Computed properties of MgZr2Ti (P4/mmm)

The starting structure is a calculated one from the Alexandria database (agm001116602).

Method
The geometry is from r2SCAN (our DFT code, 500 eV cutoff) under symmetry constraints. Values from PBEsol (our DFT code) follow a separate relaxation.

Computing times, on virtual CPUs of a shared AMD EPYC server
Method | k-points | One run
r2SCAN (our DFT code) | 13×13×4 | 34 s on 1 CPU
PBEsol (our DFT code) | 13×13×4 | 16 s on 1 CPU
TPSS (VASP) | 13×13×4 | not given
OFR2 (VASP) | 13×13×4 | not given
HSE06 (our DFT code) | 11×11×3 | 51 s on 2 CPUs
N12-SX (VASP) | 10×10×4 | not given
PBEsol+DMFT (w2dynamics) | 16×16×6 | not given
One run is the wall time to compute the 4-atom cell from scratch, at fixed geometry with those k-points, plus any analysis of its bands, orbitals and charges, which differs between methods. N12-SX (VASP) takes its exact exchange from every second k-point along each axis. DMFT's k-points and times are for primitive cells, which can have fewer atoms, and one run covers its bands and all the iterations of its loop.

The plasma energy is the unscreened one, from the bands' slopes on the Fermi surface, which was sampled on a fine grid of its own, and not on the k-mesh. It is not the plasmon's energy, which is shifted by transitions between bands. Among metals that have been measured, Drude fits to optical data mostly come within 10% of such values for simple and noble metals. They are up to about 40% lower for transition metals and their compounds, and lower still for strongly correlated ones. The mean over directions is a root mean square. The resistivity is only the part that phonons cause in a perfect, ordered crystal, by the Boltzmann equation with harmonic phonons and no thermal expansion. In tests, half of 74 compounds measured 1.1 to 2 times r2SCAN's value, or 1.2 to 2.1 times PBEsol's, in part from their defects. A quarter measured more, carbides often several times as much, and a few about a third less than was computed. The mean over directions is the inverse of the mean conductivity, and is near a polycrystal's value.

Properties
Property | Method and value
Formation energy (eV/atom) | r2SCAN gives −0.004, PBEsol gives −0.003
Volume per atom (Å³) | r2SCAN gives 21.64, PBEsol gives 20.90
Resistivity from phonons at 300 K (mean over directions), in μΩ cm | r2SCAN gives 47.5, PBEsol gives 40.6
Drude plasma energy (mean over directions), in eV | r2SCAN gives 3.51, PBEsol gives 3.74

It has no band gap in r2SCAN. It has none in HSE06 or N12-SX either. Dynamical mean-field theory (PBEsol+DMFT in w2dynamics; U = 3.7 eV and J = 0.57 eV on Ti d) describes the paramagnet at 600 K. Such results depend on U and J. The paramagnet is a Fermi liquid. It has a mass enhancement of 1.0 and no large unscreened d moment.

Stability
At 0 K, r2SCAN finds no imaginary vibration in a supercell of 128 atoms.

Structure
Tetragonal, P4/mmm (No. 123), with a = 3.038 Å, c = 9.376 Å
Mg 1a (0, 0, 0)
Ti 1b (0, 0, 1/2)
Zr 2h (1/2, 1/2, 0.276)